Relaxed structures: AgAl

In AgAl, every Ag atom was replaced by Co, Ni or Cu. Each began in the structure of AgAl, and the atoms and the lattice relaxed within its symmetry.

AgAl (R-3m), relaxed in PBE (VASP):
{"group": "R-3m", "cell": {"a": 2.959, "c": 26.958}, "sites": [["Ag", "6c", 0, 0, 0.3779], ["Al", "6c", 0, 0, 0.125]]}

CoAl (R-3m), spin-polarized, relaxed in PBE (VASP):
{"group": "R-3m", "cell": {"a": 2.708, "c": 24.503}, "sites": [["Al", "6c", 0, 0, 0.1179], ["Co", "6c", 0, 0, 0.3715]]}

NiAl (R-3m), relaxed in PBE (VASP):
{"group": "R-3m", "cell": {"a": 2.737, "c": 24.143}, "sites": [["Al", "6c", 0, 0, 0.118], ["Ni", "6c", 0, 0, 0.3743]]}

CoAl (R-3m), held on the lattice of AgAl, spin-polarized, relaxed in PBE (VASP):
{"group": "R-3m", "cell": {"a": 2.959, "c": 26.957}, "sites": [["Al", "6c", 0, 0, 0.1106], ["Co", "6c", 0, 0, 0.368]]}
